Monoclinic PdInF6 from first principles

PdInF6 was built from PtInF6 (C2/m) by replacing Pt by Pd.

r2SCAN+rVV10: meta-GGA DFT (VASP), gave the structure
rev-vdW-DF2: plane-wave DFT (VASP), relaxed for itself

Computing times, on virtual CPUs of a shared Intel Xeon server
Method | k-points | One run
r2SCAN+rVV10 (VASP) | 8×8×7 | not given
rev-vdW-DF2 (VASP) | 8×8×7 | not given
mTASK (VASP) | 8×8×7 | not given
PBEsol+DMFT (w2dynamics) | 8×8×6 | 13 min on 8 CPUs
One run is the wall time to compute the 8-atom cell from scratch, at fixed geometry with those k-points, plus any analysis of its bands, orbitals and charges, which differs between methods. DMFT's k-points and times are for primitive cells, which can have fewer atoms, and one run covers its bands and all the iterations of its loop.

The density of states is a broadened average over interpolated bands, and can be 20% or more from the value at the Fermi level itself. A review of the runs doubts the density of states, as the average over energy may be far from the value at the Fermi level itself, and can even change the other way.

{"space_group": "C2/m (No. 12)", "abc_angstrom": [5.268, 8.078, 5.195], "angles": [90, 104.37, 90], "sites": [["F", "4i", 0.726, 0, 0.238], ["F", "8j", 0.22, 0.1596, 0.2454], ["In", "2d", 0, 0.5, 0.5], ["Pd", "2a", 0, 0, 0]]}

Property | r2SCAN+rVV10 | rev-vdW-DF2
Formation energy (eV/atom) | −2.026 | −1.830
Volume per atom (Å³) | 13.38 | 14.02
Density of states at E_F (states/eV per atom) | 0.63 | 0.63

It has no band gap in r2SCAN+rVV10, and the states at the Fermi level are mainly Pd d and F p. The hybrid HSE06 in the program VASP has no result, as it failed a test of convergence. The hybrid sX-LDA in the program VASP has no result, as it failed a test of convergence. Dynamical mean-field theory (PBEsol+DMFT in w2dynamics; U = 5.2 eV and J = 0.7 eV on Pd d; a static U of 12 eV on F p) describes the paramagnet at 600 K. Such results depend on U and J, and a gap is typically 0.6 eV off. The paramagnet is an insulator, whose states are 69% Pd d just below the gap and 73% just above. It has a gap of about 1.4 eV and unscreened d moments of up to 0.9 μB.